Computed properties of Nb4MoSi (Cmmm)

Nb4MoSi was modelled from Nb5Si (Cmmm) by replacing 20% of the Nb by Mo in an ordered pattern.

r2SCAN: meta-GGA DFT, gave the structure
HSE06: hybrid DFT, relaxed for itself
PBEsol: plane-wave DFT, relaxed for itself

Computing times, on virtual CPUs of a shared AMD EPYC server
Method | k-points | One run
r2SCAN | 9×9×11 | 63 s on 1 CPU
PBEsol | 9×9×11 | 37 s on 1 CPU
HSE06 | 7×7×9 | 38 s on 6 CPUs
HISS | 7×7×9 | 40 s on 6 CPUs
One run is the wall time to compute the 6-atom cell from scratch, at fixed geometry with those k-points, plus any analysis of its bands, orbitals and charges, which differs between methods.

HSE06 tends to make a metal's bands too wide and its moments too large, so a GGA is often nearer to measurement. The density of states is a broadened average over interpolated bands, and can be 20% or more from the value at the Fermi level itself.

Property | Method and value
Formation energy (eV/atom) | r2SCAN gives −0.192, HSE06 gives −0.233, PBEsol gives −0.194
Volume per atom (Å³) | r2SCAN gives 16.75, HSE06 gives 16.59, PBEsol gives 16.33
Bulk modulus (GPa) | HSE06 gives 202, PBEsol gives 198
Density of states within 0.4 eV of E_F (states/eV per atom) | r2SCAN gives 0.70, HSE06 gives 0.50, PBEsol gives 0.80
Shear modulus (GPa) | PBEsol gives 51
Debye temperature from elasticity (K) | PBEsol gives 326

It has no band gap in r2SCAN, and the states at the Fermi level are mainly Nb d and Mo d. It has none in HSE06 or HISS either.

At 0 K, r2SCAN finds no imaginary vibration at the zone centre. Its r2SCAN energy of mixing from Nb5Si and Mo5Si in the Cmmm structure is −10 meV/atom.

data_Nb4MoSi
_symmetry_space_group_name_H-M 'Cmmm'
_symmetry_Int_Tables_number 65
_cell_length_a 4.423
_cell_length_b 13.165
_cell_length_c 3.453
_cell_angle_alpha 90
_cell_angle_beta 90
_cell_angle_gamma 90
loop_
_atom_site_label
_atom_site_fract_x
_atom_site_fract_y
_atom_site_fract_z
Si1 0 0.5 0.5
Mo1 0 0 0
Nb1 0 0.3385 0
Nb2 0 0.1565 0.5